Relaxed structures from a DFT study of Na on Al's site in AlF3 (R-3c)

They can include metastable forms and reference structures, such as a clean host or a free molecule. Learned potentials proposed many of the starting structures, and made any amorphous part.

A periodic cell (Al15F48Na, charge -2), relaxed in r2SCAN:
64
Lattice="-4.884 -8.4593 0 -9.768 0 0 -4.884 -2.8198 -8.323" pbc="T T T"
F -14.236 -9.876 -7.266
F -16.084 -8.108 -7.265
F -11.189 -8.133 -7.3
F -13.632 -7.392 -7.269
F -8.753 -7.272 -7.253
F -11.687 -5.702 -7.25
F -6.896 -5.625 -7.302
F -8.857 -3.945 -7.255
F -11.208 -3.162 -7.294
F -9.066 -9.709 -7.155
F -13.64 -4.211 -7.156
F -6.591 -3.001 -7.158
Al -14.649 -8.459 -6.248
Al -9.733 -8.459 -6.247
Al -12.225 -4.258 -6.246
Al -7.339 -4.201 -6.248
F -15.67 -9.51 -5.214
F -10.78 -9.547 -5.216
F -13.229 -8.819 -5.216
F -15.049 -7.05 -5.214
F -10.208 -7.042 -5.203
F -8.33 -5.322 -5.207
F -10.76 -4.556 -5.203
F -5.869 -4.567 -5.224
F -12.643 -2.802 -5.224
F -8.338 -8.701 -5.072
F -13.129 -5.346 -5.07
F -7.825 -2.874 -5.071
Al -14.65 -5.64 -4.163
Al -9.766 -5.639 -4.162
Al -12.207 -1.41 -4.163
Al -7.324 -1.41 -4.162
F -11.707 -8.405 -3.254
F -6.403 -5.934 -3.256
F -11.194 -2.578 -3.253
F -6.889 -8.478 -3.102
F -13.662 -6.712 -3.1
F -8.772 -6.724 -3.122
F -11.202 -5.956 -3.118
F -9.324 -4.237 -3.121
F -4.482 -4.23 -3.111
F -6.303 -2.46 -3.11
F -3.861 -1.77 -3.111
F -8.752 -1.732 -3.108
Al -12.193 -7.078 -2.077
Al -7.307 -7.021 -2.079
Al -9.8 -2.819 -2.078
Al -4.882 -2.82 -2.078
F -12.941 -8.278 -1.167
F -5.891 -7.068 -1.171
F -10.467 -1.57 -1.17
F -10.674 -7.334 -1.071
F -7.844 -5.577 -1.075
F -10.779 -4.008 -1.073
F -5.899 -3.887 -1.057
F -3.448 -3.171 -1.06
F -5.295 -1.403 -1.06
F -8.323 -8.117 -1.032
F -12.636 -5.654 -1.024
F -8.343 -3.146 -1.026
Al -12.207 -4.23 -0.001
Al -7.324 -4.23 -0.001
Na -9.766 0 -0.002
Al -4.882 0 -0.001

A periodic cell (Al15F48Na, atomic moments summing to 1.8 μB), relaxed in r2SCAN:
64
Lattice="-4.884 -8.4593 0 -9.768 0 0 -4.884 -2.8198 -8.323" pbc="T T T"
Na -4.881 -2.818 -8.312
F -14.254 -9.884 -7.268
F -11.169 -8.151 -7.322
F -16.081 -8.091 -7.268
F -13.619 -7.399 -7.268
F -6.895 -5.599 -7.318
F -11.233 -3.17 -7.318
F -8.754 -7.293 -7.247
F -11.697 -5.694 -7.245
F -8.835 -3.932 -7.248
F -9.075 -9.718 -7.14
F -13.655 -4.202 -7.122
F -6.583 -2.996 -7.143
Al -14.65 -8.458 -6.246
Al -9.763 -8.404 -6.216
Al -12.154 -4.265 -6.222
Al -7.378 -4.251 -6.212
F -15.682 -9.504 -5.21
F -10.782 -9.544 -5.233
F -13.23 -8.828 -5.209
F -15.047 -7.041 -5.207
F -10.252 -7.023 -5.195
F -8.321 -5.374 -5.195
F -5.875 -4.565 -5.236
F -10.718 -4.525 -5.197
F -12.633 -2.81 -5.238
F -8.352 -8.719 -5.1
F -13.139 -5.333 -5.109
F -7.81 -2.883 -5.091
Al -12.207 -9.868 -4.164
Al -14.651 -5.64 -4.164
Al -9.765 -5.64 -4.162
Al -12.207 -1.411 -4.163
F -11.723 -8.396 -3.234
F -6.392 -5.949 -3.216
F -11.177 -2.56 -3.227
F -6.897 -8.472 -3.089
F -8.813 -6.755 -3.127
F -13.658 -6.714 -3.091
F -11.21 -5.905 -3.128
F -9.28 -4.255 -3.128
F -4.485 -4.239 -3.121
F -6.302 -2.452 -3.119
F -3.85 -1.776 -3.119
F -8.748 -1.733 -3.093
Al -12.156 -7.028 -2.114
Al -7.376 -7.017 -2.103
Al -9.767 -2.871 -2.11
Al -4.882 -2.822 -2.082
F -12.956 -8.278 -1.18
F -5.876 -7.087 -1.201
F -10.451 -1.554 -1.18
F -10.701 -7.351 -1.076
F -7.832 -5.588 -1.081
F -10.779 -3.977 -1.076
F -5.911 -3.881 -1.06
F -3.451 -3.186 -1.059
F -5.28 -1.397 -1.06
F -8.301 -8.112 -1.009
F -12.636 -5.677 -1.008
F -8.36 -3.128 -1.006
Al -7.323 -4.23 -0.003
Al -2.441 -4.228 0
Al -4.882 -0.002 -0.001

A periodic cell (Al15F48Na, charge +2, atomic moments summing to 3.7 μB), relaxed in r2SCAN:
64
Lattice="-4.884 -8.4593 0 -9.768 0 0 -4.884 -2.8198 -8.323" pbc="T T T"
Al -7.342 -6.945 -8.281
Na -4.891 -2.705 -7.872
F -17.692 -9.938 -7.736
F -11.066 -8.264 -7.38
F -11.27 -3.286 -7.402
F -14.309 -9.901 -7.299
F -16.05 -7.984 -7.304
F -13.55 -7.458 -7.269
F -6.965 -5.513 -7.281
F -8.78 -7.369 -7.235
F -11.616 -5.801 -7.191
F -8.915 -3.947 -7.211
F -13.661 -4.43 -7.11
F -6.807 -2.863 -7.062
Al -14.657 -8.464 -6.264
Al -12.088 -4.354 -6.23
Al -9.866 -8.228 -6.102
Al -7.466 -4.245 -6.131
F -8.44 -8.921 -5.367
F -15.733 -9.523 -5.294
F -10.812 -9.523 -5.278
F -12.652 -2.885 -5.332
F -13.255 -8.839 -5.193
F -15.054 -7.045 -5.209
F -5.933 -4.554 -5.22
F -10.329 -6.938 -5.08
F -13.178 -5.36 -5.149
F -8.363 -5.386 -5.134
F -10.708 -4.482 -5.148
F -7.889 -2.871 -5.02
Al -12.24 -1.477 -4.253
Al -12.232 -9.832 -4.129
Al -4.948 -5.656 -4.146
Al -9.777 -5.546 -4.046
F -7.066 -8.459 -3.296
F -11.731 -8.378 -3.188
F -11.157 -2.482 -3.224
F -3.879 -1.824 -3.21
F -13.632 -6.691 -3.098
F -8.867 -6.706 -3.054
F -6.374 -6.009 -3.138
F -11.247 -5.797 -3.07
F -4.5 -4.254 -3.142
F -9.274 -4.166 -3.051
F -6.332 -2.446 -3.141
F -8.744 -1.604 -2.987
Al -7.39 -7.126 -2.147
Al -12.142 -6.997 -2.129
Al -4.9 -2.823 -2.121
Al -9.774 -2.74 -2.087
F -5.831 -7.653 -1.344
F -10.718 -7.339 -1.098
F -5.918 -3.882 -1.08
F -3.487 -3.168 -1.051
F -5.29 -1.391 -1.111
F -10.51 -1.343 -1.057
F -13.053 -8.154 -1.045
F -8.299 -8.185 -1.026
F -7.674 -5.72 -1.036
F -12.645 -5.607 -1.003
F -10.81 -3.749 -1.024
F -8.374 -3.11 -0.961
Al -9.775 -8.468 -0.048
Al -7.3 -4.272 -0.03

A periodic cell (Al15F48Na, charge +4), relaxed in r2SCAN:
64
Lattice="-4.884 -8.4593 0 -9.768 0 0 -4.884 -2.8198 -8.323" pbc="T T T"
Al -9.926 -2.893 -8.309
Na -9.8 -11.048 -7.704
F -6.83 -5.439 -7.478
F -11.024 -8.181 -7.431
F -14.438 -9.914 -7.313
F -16.049 -7.959 -7.297
F -13.562 -7.467 -7.269
F -11.398 -3.263 -7.303
F -8.695 -7.104 -7.235
F -11.726 -5.753 -7.195
F -8.971 -3.989 -7.246
F -8.674 -9.452 -7.129
F -6.859 -2.848 -7.146
F -13.731 -4.329 -6.971
Al -14.671 -8.464 -6.263
Al -7.447 -4.283 -6.285
Al -9.663 -8.283 -6.243
Al -12.183 -4.353 -6.104
F -10.717 -9.507 -5.353
F -13.219 -8.877 -5.288
F -8.278 -5.442 -5.263
F -5.892 -4.604 -5.294
F -15.704 -9.493 -5.215
F -15.018 -7.071 -5.178
F -10.293 -7.011 -5.214
F -10.678 -4.507 -5.186
F -7.766 -2.879 -5.153
F -12.613 -2.849 -5.146
F -8.319 -8.682 -5.04
F -13.096 -5.435 -4.975
Al -12.122 -9.807 -4.251
Al -9.711 -5.659 -4.218
Al -4.926 -5.668 -4.13
Al -12.167 -1.426 -4.118
F -11.835 -8.34 -3.234
F -8.832 -6.803 -3.168
F -9.117 -4.326 -3.194
F -4.511 -4.236 -3.154
F -6.226 -2.392 -3.226
F -8.635 -1.834 -3.198
F -6.403 -5.977 -3.149
F -11.142 -5.803 -3.128
F -11.048 -2.416 -3.087
F -3.811 -1.755 -3.086
F -6.892 -8.468 -3.045
F -13.75 -6.747 -2.947
Al -12.147 -6.869 -2.248
Al -9.601 -2.991 -2.231
Al -7.453 -7.042 -2.083
Al -4.882 -2.823 -2.122
F -9.798 -1.048 -1.261
F -7.842 -5.595 -1.082
F -5.928 -3.878 -1.11
F -10.73 -3.806 -1.12
F -3.45 -3.16 -1.107
F -5.376 -1.453 -1.069
F -8.474 -0.524 -1.053
F -8.531 -8.083 -1.046
F -11.125 -7.568 -1.01
F -6.063 -7.304 -1.011
F -12.617 -5.617 -1.032
F -8.335 -3.129 -0.998
Al -7.287 -4.258 -0.01
Al -12.17 -4.136 -0.047

A periodic cell (Al15F48Na, charge -1, atomic moments summing to 0.9 μB), relaxed in r2SCAN:
64
Lattice="-4.884 -8.4593 0 -9.768 0 0 -4.884 -2.8198 -8.323" pbc="T T T"
F -14.243 -9.878 -7.269
F -16.082 -8.102 -7.269
F -11.179 -8.138 -7.306
F -13.628 -7.395 -7.27
F -8.751 -7.299 -7.251
F -6.899 -5.615 -7.307
F -8.834 -3.932 -7.254
F -11.215 -3.169 -7.301
F -9.088 -9.721 -7.155
F -11.697 -5.695 -7.247
F -13.636 -4.189 -7.15
F -6.57 -3.007 -7.155
Al -14.65 -8.458 -6.246
Al -9.747 -8.435 -6.223
Al -12.189 -4.261 -6.227
Al -7.355 -4.228 -6.224
F -15.676 -9.507 -5.213
F -10.781 -9.548 -5.221
F -13.228 -8.824 -5.213
F -15.047 -7.045 -5.211
F -10.23 -7.032 -5.2
F -8.326 -5.348 -5.202
F -5.869 -4.566 -5.231
F -10.738 -4.541 -5.2
F -12.639 -2.805 -5.228
F -8.347 -8.706 -5.079
F -13.137 -5.337 -5.09
F -7.812 -2.878 -5.083
Al -17.093 -9.868 -4.163
Al -14.65 -5.64 -4.162
Al -9.766 -5.639 -4.163
Al -7.323 -1.409 -4.162
F -11.718 -8.401 -3.243
F -6.396 -5.941 -3.236
F -11.186 -2.57 -3.244
F -6.893 -8.474 -3.096
F -13.663 -6.712 -3.094
F -8.795 -6.737 -3.125
F -11.206 -5.931 -3.124
F -9.303 -4.246 -3.125
F -4.484 -4.234 -3.114
F -6.303 -2.455 -3.111
F -3.855 -1.773 -3.111
F -8.75 -1.732 -3.103
Al -12.176 -7.051 -2.101
Al -7.343 -7.018 -2.1
Al -9.785 -2.843 -2.1
Al -4.882 -2.821 -2.079
F -12.959 -8.272 -1.171
F -5.899 -7.091 -1.175
F -10.445 -1.56 -1.174
F -10.697 -7.347 -1.072
F -7.835 -5.583 -1.079
F -10.779 -3.985 -1.076
F -5.903 -3.884 -1.055
F -3.45 -3.178 -1.056
F -5.288 -1.401 -1.056
F -8.317 -8.11 -1.025
F -12.633 -5.665 -1.019
F -8.352 -3.141 -1.019
Al -12.206 -4.23 -0.002
Al -7.324 -4.23 -0.001
Na -9.766 -0.001 -0.005
Al -4.882 0 -0.001

A periodic cell (Al15F48Na, charge +1, atomic moments summing to 2.8 μB), relaxed in r2SCAN:
64
Lattice="-4.884 -8.4593 0 -9.768 0 0 -4.884 -2.8198 -8.323" pbc="T T T"
Na -4.882 -2.818 -8.316
F -14.267 -9.891 -7.262
F -11.158 -8.165 -7.335
F -16.081 -8.077 -7.264
F -13.613 -7.406 -7.268
F -6.895 -5.581 -7.335
F -11.258 -3.174 -7.343
F -8.752 -7.301 -7.242
F -11.702 -5.693 -7.24
F -8.845 -3.935 -7.239
F -9.041 -9.703 -7.134
F -13.673 -4.229 -7.097
F -6.61 -2.982 -7.136
Al -14.649 -8.457 -6.243
Al -9.778 -8.381 -6.199
Al -12.132 -4.269 -6.212
Al -7.398 -4.268 -6.199
F -5.869 -4.561 -5.253
F -12.639 -2.804 -5.255
F -10.78 -9.554 -5.246
F -15.686 -9.496 -5.203
F -13.227 -8.832 -5.207
F -15.039 -7.037 -5.203
F -10.276 -7.013 -5.193
F -8.316 -5.398 -5.192
F -10.7 -4.509 -5.196
F -8.36 -8.715 -5.095
F -13.131 -5.331 -5.101
F -7.809 -2.887 -5.091
Al -12.207 -9.867 -4.163
Al -9.765 -5.64 -4.162
Al -4.884 -5.64 -4.163
Al -12.206 -1.413 -4.163
F -11.723 -8.391 -3.235
F -6.402 -5.951 -3.225
F -11.169 -2.566 -3.232
F -6.892 -8.478 -3.071
F -8.832 -6.772 -3.128
F -13.665 -6.718 -3.074
F -11.216 -5.881 -3.133
F -9.255 -4.266 -3.131
F -4.493 -4.242 -3.124
F -6.304 -2.447 -3.121
F -3.845 -1.784 -3.125
F -8.749 -1.724 -3.082
Al -12.137 -7.01 -2.127
Al -7.399 -7.013 -2.113
Al -9.752 -2.894 -2.128
Al -4.883 -2.822 -2.085
F -12.93 -8.289 -1.184
F -5.861 -7.059 -1.223
F -10.48 -1.573 -1.185
F -10.692 -7.348 -1.085
F -7.826 -5.589 -1.084
F -10.78 -3.971 -1.082
F -5.917 -3.874 -1.059
F -3.451 -3.2 -1.063
F -5.266 -1.39 -1.065
F -8.277 -8.108 -0.985
F -12.636 -5.694 -0.993
F -8.37 -3.116 -0.993
Al -7.323 -4.23 -0.002
Al -2.441 -4.228 -0.001
Al -4.883 -0.002 -0.001

A periodic cell (Al15F48Na, charge +3, atomic moments summing to 1 μB), relaxed in r2SCAN:
64
Lattice="-4.884 -8.4593 0 -9.768 0 0 -4.884 -2.8198 -8.323" pbc="T T T"
F -17.464 -10.047 -7.771
Na -4.864 -2.623 -7.713
F -11.029 -8.23 -7.372
F -6.935 -5.5 -7.368
F -11.341 -3.272 -7.438
F -14.319 -9.928 -7.295
F -16.05 -7.989 -7.321
F -13.541 -7.458 -7.254
F -8.755 -7.308 -7.206
F -11.599 -5.778 -7.188
F -8.97 -3.997 -7.202
F -13.721 -4.55 -7.019
F -6.876 -2.798 -6.927
Al -14.664 -8.47 -6.271
Al -12.044 -4.36 -6.198
Al -7.516 -4.361 -6.187
Al -9.85 -8.161 -6.077
F -8.437 -8.938 -5.402
F -15.737 -9.535 -5.299
F -10.806 -9.459 -5.26
F -12.656 -2.901 -5.34
F -13.256 -8.831 -5.198
F -15.078 -7.059 -5.205
F -13.225 -5.363 -5.202
F -5.99 -4.596 -5.239
F -7.848 -2.824 -5.157
F -8.369 -5.415 -5.106
F -10.687 -4.455 -5.118
F -10.343 -6.905 -5.032
Al -12.247 -1.468 -4.252
Al -12.201 -9.746 -4.114
Al -5.011 -5.677 -4.133
Al -9.769 -5.527 -3.989
F -7.085 -8.448 -3.291
F -11.711 -8.325 -3.181
F -4.536 -4.253 -3.189
F -11.157 -2.438 -3.194
F -6.349 -2.439 -3.187
F -3.896 -1.827 -3.229
F -13.619 -6.668 -3.119
F -6.385 -6.028 -3.091
F -9.221 -4.116 -3.067
F -8.881 -6.694 -2.997
F -11.254 -5.724 -3.025
F -8.724 -1.607 -3.02
Al -7.395 -7.144 -2.116
Al -12.133 -6.96 -2.13
Al -4.918 -2.83 -2.147
Al -9.775 -2.718 -2.071
F -5.821 -7.693 -1.28
F -13.059 -8.193 -1.06
F -10.705 -7.351 -1.114
F -5.952 -3.876 -1.111
F -10.819 -3.784 -1.069
F -3.506 -3.211 -1.091
F -5.308 -1.4 -1.122
F -8.265 -8.231 -0.993
F -7.666 -5.752 -0.99
F -10.409 -1.3 -0.984
F -12.708 -5.674 -0.942
F -8.386 -3.084 -0.924
Al -4.875 -0.026 -0.065
Al -7.297 -4.276 -0.025
Al -2.458 -4.143 -0.001

A periodic cell (Al15F48Na, charge +3, atomic moments summing to 0.9 μB), relaxed in r2SCAN:
64
Lattice="-4.884 -8.4593 0 -9.768 0 0 -4.884 -2.8198 -8.323" pbc="T T T"
Al -7.346 -6.965 -8.303
Na -9.731 -10.992 -7.773
F -17.396 -10.049 -7.795
F -11.054 -8.245 -7.365
F -11.336 -3.268 -7.418
F -14.333 -9.912 -7.304
F -16.044 -7.971 -7.305
F -6.963 -5.513 -7.327
F -13.541 -7.468 -7.239
F -8.77 -7.376 -7.226
F -11.62 -5.778 -7.188
F -8.952 -3.965 -7.19
F -13.745 -4.518 -7.08
F -6.826 -2.816 -7.004
Al -14.673 -8.472 -6.257
Al -12.068 -4.367 -6.193
Al -7.489 -4.311 -6.172
Al -9.87 -8.181 -6.071
F -8.467 -8.963 -5.395
F -15.767 -9.532 -5.308
F -10.825 -9.482 -5.271
F -12.673 -2.91 -5.329
F -13.284 -8.87 -5.183
F -15.068 -7.06 -5.189
F -13.216 -5.367 -5.186
F -5.954 -4.572 -5.245
F -8.356 -5.391 -5.11
F -10.681 -4.45 -5.141
F -7.836 -2.852 -5.099
F -10.33 -6.899 -5.048
Al -12.268 -1.472 -4.253
Al -12.214 -9.794 -4.117
Al -4.98 -5.666 -4.13
Al -9.764 -5.513 -4.011
F -7.114 -8.441 -3.315
F -11.714 -8.346 -3.205
F -4.52 -4.258 -3.155
F -11.165 -2.436 -3.203
F -6.341 -2.444 -3.159
F -3.898 -1.828 -3.203
F -13.613 -6.678 -3.096
F -6.376 -6.014 -3.103
F -11.255 -5.736 -3.056
F -8.877 -6.67 -3.008
F -9.249 -4.109 -3.048
F -8.722 -1.61 -2.984
Al -7.393 -7.132 -2.134
Al -12.11 -6.978 -2.147
Al -4.917 -2.836 -2.121
Al -9.804 -2.702 -2.067
F -5.799 -7.704 -1.356
F -13.008 -8.246 -1.066
F -10.676 -7.363 -1.145
F -5.959 -3.875 -1.087
F -3.513 -3.219 -1.062
F -5.3 -1.409 -1.093
F -8.259 -8.214 -1
F -7.673 -5.734 -1.003
F -10.829 -3.751 -1.047
F -10.48 -1.259 -1.004
F -12.659 -5.695 -0.941
F -8.406 -3.062 -0.892
Al -4.865 -0.026 -0.058
Al -7.304 -4.284 -0.01

A periodic cell (Al15F48Na, charge -2), relaxed in HSE06:
64
Lattice="-4.884 -8.4593 0 -9.768 0 0 -4.884 -2.8198 -8.323" pbc="T T T"
F -14.247 -9.877 -7.265
F -16.079 -8.1 -7.264
F -11.18 -8.126 -7.304
F -13.625 -7.403 -7.267
F -8.746 -7.274 -7.251
F -6.907 -5.621 -7.306
F -8.86 -3.938 -7.251
F -11.213 -3.175 -7.307
F -9.083 -9.71 -7.154
F -11.693 -5.707 -7.25
F -13.632 -4.197 -7.154
F -6.583 -3.012 -7.155
Al -14.65 -8.46 -6.248
Al -9.728 -8.459 -6.247
Al -12.225 -4.262 -6.247
Al -7.342 -4.198 -6.248
F -15.676 -9.498 -5.214
F -10.793 -9.541 -5.229
F -13.235 -8.831 -5.217
F -15.033 -7.05 -5.215
F -10.199 -7.041 -5.206
F -8.335 -5.312 -5.205
F -10.764 -4.564 -5.205
F -5.872 -4.58 -5.231
F -12.63 -2.798 -5.23
F -8.343 -8.706 -5.063
F -13.133 -5.335 -5.062
F -7.817 -2.875 -5.064
Al -14.65 -5.64 -4.162
Al -9.766 -5.64 -4.163
Al -12.208 -1.41 -4.163
Al -7.324 -1.41 -4.162
F -11.715 -8.404 -3.261
F -6.4 -5.944 -3.264
F -11.188 -2.573 -3.262
F -6.901 -8.481 -3.095
F -13.66 -6.7 -3.095
F -8.768 -6.715 -3.121
F -11.197 -5.967 -3.12
F -9.332 -4.238 -3.12
F -4.499 -4.229 -3.111
F -6.296 -2.448 -3.108
F -3.855 -1.782 -3.112
F -8.738 -1.738 -3.096
Al -12.19 -7.08 -2.078
Al -7.306 -7.018 -2.079
Al -9.803 -2.821 -2.079
Al -4.881 -2.819 -2.077
F -12.949 -8.267 -1.17
F -5.899 -7.083 -1.172
F -10.449 -1.57 -1.171
F -10.672 -7.341 -1.074
F -7.839 -5.572 -1.076
F -10.786 -4.005 -1.074
F -5.907 -3.876 -1.059
F -3.452 -3.179 -1.061
F -5.285 -1.402 -1.06
F -8.318 -8.104 -1.018
F -12.625 -5.658 -1.019
F -8.352 -3.153 -1.021
Al -12.208 -4.23 -0.001
Al -7.324 -4.23 -0.001
Na -9.766 0 -0.001
Al -4.881 0 -0.001

A periodic cell (Al15F48Na, charge -1, net moment 1 μB), relaxed in HSE06:
64
Lattice="-4.884 -8.4593 0 -9.768 0 0 -4.884 -2.8198 -8.323" pbc="T T T"
Al -17.088 -7.07 -8.315
F -14.224 -9.836 -7.265
F -11.225 -8.144 -7.297
F -8.764 -7.513 -7.278
F -13.628 -7.389 -7.256
F -11.692 -5.711 -7.252
F -6.93 -5.607 -7.286
F -8.646 -3.791 -7.275
F -11.123 -3.185 -7.306
F -16.081 -8.082 -7.24
F -13.603 -4.16 -7.19
F -6.414 -2.817 -7.133
F -9.57 -10.064 -7.007
Al -12.197 -4.261 -6.269
Al -9.862 -8.455 -6.184
Al -14.646 -8.442 -6.228
Al -7.286 -4.199 -6.182
F -5.814 -4.537 -5.258
F -12.626 -2.799 -5.278
F -15.69 -9.49 -5.226
F -13.263 -8.831 -5.168
F -8.401 -8.829 -5.188
F -15.021 -7.025 -5.205
F -10.205 -7.016 -5.209
F -8.318 -5.3 -5.22
F -10.733 -4.551 -5.226
F -10.857 -9.492 -5.135
F -13.115 -5.316 -5.072
F -7.756 -2.86 -5.058
Al -9.757 -5.614 -4.167
Al -12.208 -1.438 -4.181
Al -14.61 -5.633 -4.148
Al -7.372 -1.385 -4.08
F -6.389 -5.917 -3.287
F -11.19 -2.621 -3.311
F -6.937 -8.47 -3.16
F -11.719 -8.369 -3.234
F -8.764 -6.711 -3.153
F -13.637 -6.688 -3.072
F -11.188 -5.921 -3.129
F -9.296 -4.231 -3.13
F -4.504 -4.215 -3.103
F -3.844 -1.801 -3.116
F -6.318 -2.411 -3.049
F -8.787 -1.717 -3.045
Al -12.138 -7.042 -2.077
Al -7.295 -6.993 -2.121
Al -9.852 -2.87 -2.087
Al -4.88 -2.812 -2.056
F -5.88 -7.093 -1.209
F -10.635 -1.674 -1.19
F -12.816 -8.235 -1.106
F -10.598 -7.283 -1.1
F -7.824 -5.554 -1.102
F -10.795 -4.072 -1.084
F -8.268 -8.071 -1.032
F -12.628 -5.687 -0.987
F -5.924 -3.857 -1.045
F -3.469 -3.214 -1.015
F -8.408 -3.132 -1.002
F -5.209 -1.38 -1.03
Na -9.713 -0.16 -0.279
Al -9.719 -8.401 -0.022
Al -7.354 -4.212 -0.014

A periodic cell (Al15F48Na, net moment 2 μB), relaxed in HSE06:
64
Lattice="-4.884 -8.4593 0 -9.768 0 0 -4.884 -2.8198 -8.323" pbc="T T T"
Na -4.882 -2.821 -8.314
F -14.275 -9.881 -7.273
F -16.076 -8.075 -7.265
F -11.168 -8.131 -7.317
F -13.612 -7.409 -7.267
F -6.905 -5.576 -7.335
F -11.236 -3.189 -7.331
F -8.739 -7.308 -7.233
F -11.705 -5.693 -7.24
F -13.643 -4.203 -7.159
F -8.819 -3.908 -7.242
F -6.568 -2.969 -7.15
F -9.176 -9.736 -7.146
Al -14.65 -8.456 -6.244
Al -9.772 -8.399 -6.202
Al -12.154 -4.266 -6.215
Al -7.372 -4.242 -6.206
F -5.871 -4.571 -5.252
F -15.687 -9.487 -5.205
F -10.8 -9.528 -5.231
F -13.241 -8.845 -5.211
F -15.026 -7.038 -5.207
F -10.253 -7.015 -5.195
F -8.324 -5.367 -5.2
F -10.716 -4.528 -5.199
F -12.617 -2.806 -5.248
F -8.357 -8.723 -5.102
F -13.141 -5.312 -5.097
F -7.796 -2.889 -5.081
Al -12.207 -9.869 -4.164
Al -14.65 -5.639 -4.163
Al -9.766 -5.639 -4.163
Al -12.207 -1.411 -4.163
F -11.738 -8.39 -3.243
F -6.389 -5.97 -3.225
F -11.172 -2.554 -3.222
F -6.915 -8.474 -3.076
F -8.816 -6.751 -3.126
F -13.663 -6.709 -3.074
F -11.207 -5.912 -3.124
F -9.279 -4.265 -3.129
F -4.506 -4.241 -3.12
F -6.29 -2.434 -3.116
F -8.73 -1.751 -3.096
F -3.844 -1.792 -3.122
Al -12.163 -7.036 -2.121
Al -7.379 -7.016 -2.11
Al -9.756 -2.878 -2.124
Al -4.882 -2.823 -2.083
F -12.974 -8.307 -1.175
F -5.887 -7.086 -1.165
F -10.343 -1.535 -1.181
F -10.72 -7.375 -1.082
F -7.822 -5.59 -1.083
F -10.793 -3.963 -1.092
F -5.917 -3.872 -1.06
F -3.455 -3.201 -1.062
F -5.259 -1.399 -1.054
F -8.3 -8.092 -0.996
F -12.625 -5.699 -0.993
F -8.36 -3.152 -1.01
Al -12.208 -4.228 -0.001
Al -7.322 -4.23 -0.001
Al -4.883 -0.001 -0.001

A periodic cell (Al15F48Na, charge +2, net moment 4 μB), relaxed in HSE06:
64
Lattice="-4.884 -8.4593 0 -9.768 0 0 -4.884 -2.8198 -8.323" pbc="T T T"
Al -7.329 -6.857 -8.221
F -17.738 -9.772 -7.968
Na -4.881 -2.639 -7.779
F -11.328 -3.249 -7.456
F -11.024 -8.222 -7.392
F -14.336 -9.892 -7.323
F -16.04 -7.963 -7.328
F -13.525 -7.474 -7.248
F -8.748 -7.348 -7.19
F -11.61 -5.78 -7.211
F -6.949 -5.475 -7.246
F -8.96 -3.943 -7.189
F -13.717 -4.539 -6.958
F -6.703 -2.915 -7.034
Al -14.662 -8.469 -6.27
Al -11.984 -4.324 -6.254
Al -9.878 -8.21 -6.08
Al -7.464 -4.135 -6.143
F -8.478 -9.009 -5.421
F -15.763 -9.511 -5.319
F -10.856 -9.477 -5.288
F -13.215 -5.326 -5.255
F -12.617 -2.908 -5.347
F -13.301 -8.848 -5.173
F -15.056 -7.041 -5.212
F -10.294 -6.92 -5.054
F -8.335 -5.346 -5.126
F -5.962 -4.559 -5.139
F -10.683 -4.473 -5.129
F -7.981 -2.866 -4.972
Al -12.247 -1.486 -4.268
Al -7.375 -1.415 -4.159
Al -5.005 -5.667 -4.126
Al -9.712 -5.516 -4.035
F -7.135 -8.453 -3.338
F -11.721 -8.408 -3.229
F -13.579 -6.673 -3.154
F -11.138 -2.432 -3.218
F -6.311 -2.45 -3.176
F -3.862 -1.873 -3.218
F -6.346 -6.07 -3.067
F -11.214 -5.773 -3.064
F -4.488 -4.288 -3.129
F -8.85 -6.679 -3.022
F -9.271 -4.149 -3.016
F -8.72 -1.59 -2.927
Al -12.089 -7.031 -2.224
Al -7.394 -7.171 -2.12
Al -4.911 -2.836 -2.132
Al -9.781 -2.726 -2.067
F -5.798 -7.803 -1.385
F -13.051 -8.174 -1.089
F -10.722 -7.372 -1.134
F -5.963 -3.882 -1.119
F -5.29 -1.409 -1.12
F -8.303 -8.216 -1.024
F -7.642 -5.77 -0.996
F -12.686 -5.665 -0.991
F -10.862 -3.739 -1.044
F -3.523 -3.216 -1.033
F -10.456 -1.294 -1.021
F -8.413 -3.124 -0.912
Al -7.305 -4.286 -0.037
Al -4.882 -0.036 -0.038

A periodic cell (Al15F48Na, charge +4), relaxed in HSE06:
64
Lattice="-4.884 -8.4593 0 -9.768 0 0 -4.884 -2.8198 -8.323" pbc="T T T"
F -11.063 -10.76 -7.997
F -11.357 -8.382 -7.722
F -6.961 -5.494 -7.456
F -14.457 -9.868 -7.399
F -13.688 -7.414 -7.407
F -8.988 -7.237 -7.264
F -8.724 -3.819 -7.264
F -11.229 -3.429 -7.337
F -16.179 -7.946 -7.197
F -11.545 -6.11 -7.124
F -13.64 -4.098 -6.987
F -8.316 -9.629 -6.719
Al -10.463 -7.657 -6.48
Al -14.695 -8.464 -6.326
Al -12.185 -4.367 -6.164
Al -7.48 -4.421 -6.183
F -8.25 -8.88 -5.562
F -10.744 -9.17 -5.48
F -7.342 -2.782 -5.503
Na -4.917 -2.791 -5.542
F -13.204 -8.868 -5.402
F -5.957 -4.773 -5.295
F -15.649 -9.56 -5.194
F -8.425 -5.47 -5.215
F -10.694 -4.459 -5.169
F -14.991 -7.155 -5.139
F -12.506 -2.894 -5.067
F -10.567 -6.867 -4.998
F -13.085 -5.465 -5.023
Al -12.175 -9.748 -4.298
Al -14.652 -5.755 -4.137
Al -9.829 -5.55 -4.096
Al -12.002 -1.548 -4.032
F -6.17 -2.291 -3.361
F -8.958 -6.864 -3.264
F -4.573 -4.209 -3.286
F -8.665 -1.857 -3.286
F -6.949 -8.47 -3.159
F -11.913 -8.312 -3.24
F -3.794 -1.759 -3.213
F -6.359 -6.092 -3.09
F -9.112 -4.274 -3.139
F -11.191 -5.683 -2.958
F -13.736 -6.706 -2.885
F -11.055 -2.466 -2.935
Al -7.58 -7.062 -2.248
Al -12.149 -6.886 -2.174
Al -9.577 -2.929 -2.151
Al -4.888 -2.832 -2.165
F -7.975 -5.627 -1.28
F -6.01 -3.889 -1.23
F -3.454 -3.289 -1.187
F -8.396 -8.092 -1.079
F -11.029 -7.607 -1.059
F -5.234 -1.482 -1.087
F -9.789 -1.076 -1.122
F -10.663 -3.813 -1.02
F -8.277 -2.996 -1.01
F -8.565 -0.471 -1.009
F -5.816 -7.348 -0.858
F -12.631 -5.728 -0.893
Al -7.447 -4.303 -0.214
Al -12.188 -4.182 -0.073
Al -4.959 -0.075 -0.023
